Relaxed structures: ScTe

In ScTe, one Sc atom in 16 was replaced by Na or Mn. All runs used one cell of 32 atoms, in which the atoms and the lattice relaxed.

Na substituting for Sc in ScTe (P63/mmc), 1 in 16, relaxed in r2SCAN:
{"group": "P3m1", "cell": {"a": 8.292, "c": 13.797}, "sites": [["Na", "1a", 0, 0, 0.6239], ["Sc", "1a", 0, 0, 0.8816], ["Sc", "1c", "2/3", "1/3", 0.1196], ["Sc", "1c", "2/3", "1/3", 0.3744], ["Sc", "3d", 0.0103, 0.5051, 0.8814], ["Sc", "3d", 0.1606, 0.3212, 0.1193], ["Sc", "3d", 0.1738, 0.3476, 0.3794], ["Sc", "3d", 0.5017, 0.0035, 0.6192], ["Te", "1a", 0, 0, 0.2538], ["Te", "1b", "1/3", "2/3", 0.0081], ["Te", "1b", "1/3", "2/3", 0.5054], ["Te", "1c", "2/3", "1/3", 0.7525], ["Te", "3d", 0.001, 0.5005, 0.2474], ["Te", "3d", 0.1695, 0.3389, 0.7527], ["Te", "3d", 0.3358, 0.1679, 0.4961], ["Te", "3d", 0.3359, 0.1679, 0.998]]}

Na substituting for Sc in ScTe (P63/mmc), 1 in 16, relaxed in PBEsol:
{"group": "P3m1", "cell": {"a": 8.153, "c": 13.676}, "sites": [["Na", "1a", 0, 0, 0.6247], ["Sc", "1a", 0, 0, 0.8816], ["Sc", "1c", "2/3", "1/3", 0.1185], ["Sc", "1c", "2/3", "1/3", 0.3761], ["Sc", "3d", 0.0171, 0.5086, 0.8822], ["Sc", "3d", 0.1575, 0.315, 0.1187], ["Sc", "3d", 0.1767, 0.3534, 0.3797], ["Sc", "3d", 0.5063, 0.0125, 0.6184], ["Te", "1a", 0, 0, 0.2567], ["Te", "1b", "1/3", "2/3", 0.0129], ["Te", "1b", "1/3", "2/3", 0.5104], ["Te", "1c", "2/3", "1/3", 0.7558], ["Te", "3d", 0.0004, 0.5002, 0.2463], ["Te", "3d", 0.1698, 0.3395, 0.7514], ["Te", "3d", 0.332, 0.166, 0.4947], ["Te", "3d", 0.3375, 0.1688, 0.9963]]}

Na substituting for Sc in ScTe (P63/mmc), 1 in 16, relaxed in r2SCAN+rVV10:
{"group": "P3m1", "cell": {"a": 8.251, "c": 13.753}, "sites": [["Na", "1a", 0, 0, 0.6242], ["Sc", "1a", 0, 0, 0.8814], ["Sc", "1c", "2/3", "1/3", 0.1194], ["Sc", "1c", "2/3", "1/3", 0.3752], ["Sc", "3d", 0.0103, 0.5051, 0.8814], ["Sc", "3d", 0.1606, 0.3212, 0.1193], ["Sc", "3d", 0.1734, 0.3468, 0.3794], ["Sc", "3d", 0.5022, 0.0045, 0.6191], ["Te", "1a", 0, 0, 0.2539], ["Te", "1b", "1/3", "2/3", 0.0082], ["Te", "1b", "1/3", "2/3", 0.5054], ["Te", "1c", "2/3", "1/3", 0.7528], ["Te", "3d", 0.0007, 0.5004, 0.2475], ["Te", "3d", 0.1693, 0.3387, 0.7523], ["Te", "3d", 0.3348, 0.1674, 0.4964], ["Te", "3d", 0.3359, 0.1679, 0.9979]]}

Na substituting for Sc in ScTe (P63/mmc), 1 in 16, relaxed in HSE06:
{"group": "P3m1", "cell": {"a": 8.236, "c": 13.764}, "sites": [["Na", "1a", 0, 0, 0.6222], ["Sc", "1a", 0, 0, 0.8836], ["Sc", "1c", "2/3", "1/3", 0.1202], ["Sc", "1c", "2/3", "1/3", 0.3731], ["Sc", "3d", 0.0233, 0.5116, 0.8814], ["Sc", "3d", 0.1548, 0.3096, 0.1192], ["Sc", "3d", 0.182, 0.364, 0.3805], ["Sc", "3d", 0.507, 0.014, 0.6189], ["Te", "1a", 0, 0, 0.2591], ["Te", "1b", "1/3", "2/3", 0.0162], ["Te", "1b", "1/3", "2/3", 0.5157], ["Te", "1c", "2/3", "1/3", 0.7568], ["Te", "3d", 0.0017, 0.5008, 0.2455], ["Te", "3d", 0.1686, 0.3371, 0.751], ["Te", "3d", 0.3337, 0.1668, 0.4927], ["Te", "3d", 0.3402, 0.1701, 0.9951]]}

Mn substituting for Sc in ScTe (P63/mmc), 1 in 16, spin-polarized, relaxed in r2SCAN:
{"group": "P3m1", "cell": {"a": 8.258, "c": 13.749}, "sites": [["Mn", "1a", 0, 0, 0.6411], ["Sc", "1a", 0, 0, 0.8745], ["Sc", "1c", "2/3", "1/3", 0.1186], ["Sc", "1c", "2/3", "1/3", 0.3824], ["Sc", "3d", 0.0036, 0.5018, 0.8798], ["Sc", "3d", 0.1657, 0.3313, 0.1195], ["Sc", "3d", 0.1711, 0.3422, 0.3784], ["Sc", "3d", 0.5019, 0.0037, 0.6171], ["Te", "1a", 0, 0, 0.2507], ["Te", "1b", "1/3", "2/3", 0.0018], ["Te", "1b", "1/3", "2/3", 0.502], ["Te", "1c", "2/3", "1/3", 0.75], ["Te", "3d", 0.1693, 0.3385, 0.7486], ["Te", "3d", 0.3209, 0.1604, 0.5018], ["Te", "3d", 0.3321, 0.1661, 0.9983], ["Te", "3d", 0.5014, 0.0027, 0.2495]]}

Mn substituting for Sc in ScTe (P63/mmc), 1 in 16, spin-polarized, relaxed in PBEsol:
{"group": "P3m1", "cell": {"a": 8.106, "c": 13.628}, "sites": [["Mn", "1a", 0, 0, 0.6401], ["Sc", "1a", 0, 0, 0.8749], ["Sc", "1c", "2/3", "1/3", 0.1175], ["Sc", "1c", "2/3", "1/3", 0.3861], ["Sc", "3d", 0.0149, 0.5075, 0.8795], ["Sc", "3d", 0.1605, 0.3209, 0.119], ["Sc", "3d", 0.1756, 0.3512, 0.3792], ["Sc", "3d", 0.5079, 0.0159, 0.6163], ["Te", "1a", 0, 0, 0.2549], ["Te", "1b", "1/3", "2/3", 0.009], ["Te", "1b", "1/3", "2/3", 0.5094], ["Te", "1c", "2/3", "1/3", 0.7544], ["Te", "3d", 0.1682, 0.3365, 0.7459], ["Te", "3d", 0.3135, 0.1568, 0.5008], ["Te", "3d", 0.3347, 0.1674, 0.9954], ["Te", "3d", 0.502, 0.0039, 0.2484]]}

Mn substituting for Sc in ScTe (P63/mmc), 1 in 16, spin-polarized, relaxed in r2SCAN+rVV10:
{"group": "P3m1", "cell": {"a": 8.217, "c": 13.707}, "sites": [["Mn", "1a", 0, 0, 0.6389], ["Sc", "1a", 0, 0, 0.8754], ["Sc", "1c", "2/3", "1/3", 0.1184], ["Sc", "1c", "2/3", "1/3", 0.3831], ["Sc", "3d", 0.0035, 0.5018, 0.8797], ["Sc", "3d", 0.1655, 0.331, 0.1195], ["Sc", "3d", 0.171, 0.3419, 0.3785], ["Sc", "3d", 0.5021, 0.0043, 0.6172], ["Te", "1a", 0, 0, 0.2508], ["Te", "1b", "1/3", "2/3", 0.0019], ["Te", "1b", "1/3", "2/3", 0.5022], ["Te", "1c", "2/3", "1/3", 0.7501], ["Te", "3d", 0.1688, 0.3376, 0.7486], ["Te", "3d", 0.3203, 0.1601, 0.5019], ["Te", "3d", 0.3324, 0.1662, 0.9983], ["Te", "3d", 0.5014, 0.0029, 0.2495]]}

Mn substituting for Sc in ScTe (P63/mmc), 1 in 16, spin-polarized, relaxed in HSE06:
{"group": "P3m1", "cell": {"a": 8.192, "c": 13.746}, "sites": [["Mn", "1a", 0, 0, 0.6317], ["Sc", "1a", 0, 0, 0.8803], ["Sc", "1c", "2/3", "1/3", 0.1195], ["Sc", "1c", "2/3", "1/3", 0.3811], ["Sc", "3d", 0.0254, 0.5127, 0.8801], ["Sc", "3d", 0.1553, 0.3105, 0.1186], ["Sc", "3d", 0.1816, 0.3633, 0.3797], ["Sc", "3d", 0.5108, 0.0216, 0.6175], ["Te", "1a", 0, 0, 0.2584], ["Te", "1b", "1/3", "2/3", 0.0163], ["Te", "1b", "1/3", "2/3", 0.5166], ["Te", "1c", "2/3", "1/3", 0.7577], ["Te", "3d", 0.1675, 0.335, 0.7466], ["Te", "3d", 0.3193, 0.1597, 0.4964], ["Te", "3d", 0.3395, 0.1698, 0.9939], ["Te", "3d", 0.5007, 0.0015, 0.2467]]}
